Relaxed structures: WMoO6

Sheets with different numbers of (001) layers were taken from layered WMoO6, stacked as in the bulk. Indices refer to the conventional cell of the ordered crystal (Amm2). Each sheet stands free in vacuum, and its atoms and in-plane lattice relaxed.

WMoO6 (Amm2), relaxed in rVV10:
{"group": "Amm2", "cell": {"a": 3.776, "b": 3.795, "c": 14.346}, "sites": [["Mo", "2a", 0, 0, 0.8932], ["O", "2a", 0, 0, 0.0704], ["O", "2a", 0, 0, 0.414], ["O", "2a", 0, 0, 0.776], ["O", "2b", 0.5, 0, 0.2246], ["O", "2b", 0.5, 0, 0.5849], ["O", "2b", 0.5, 0, 0.9315], ["W", "2b", 0.5, 0, 0.1054]]}

A sheet of WMoO6 (Amm2), 1 layer, relaxed in rVV10:
8
Lattice="3.7597 0 0 0 3.7913 0 0 0 19.4358" pbc="T T F"
O 0 0 6.482
Mo 0 0 8.166
O 0 1.896 8.463
O 1.88 0 8.703
O 0 0 10.726
O 1.88 1.896 10.946
W 1.88 0 11.259
O 1.88 0 12.962

A sheet of WMoO6 (Amm2), 2 layers, relaxed in rVV10:
16
Lattice="3.768 0 0 0 3.7926 0 0 0 26.6087" pbc="T T F"
O 0 0 6.467
Mo 0 0 8.15
O 0 1.896 8.446
O 1.884 0 8.694
O 0 0 10.7
O 1.884 1.896 10.912
W 1.884 0 11.215
O 1.884 0 12.923
O 0 1.896 13.687
Mo 0 1.896 15.37
O 0 0 15.671
O 1.884 1.896 15.908
O 0 1.896 17.924
O 1.884 0 18.135
W 1.884 1.896 18.446
O 1.884 1.896 20.15
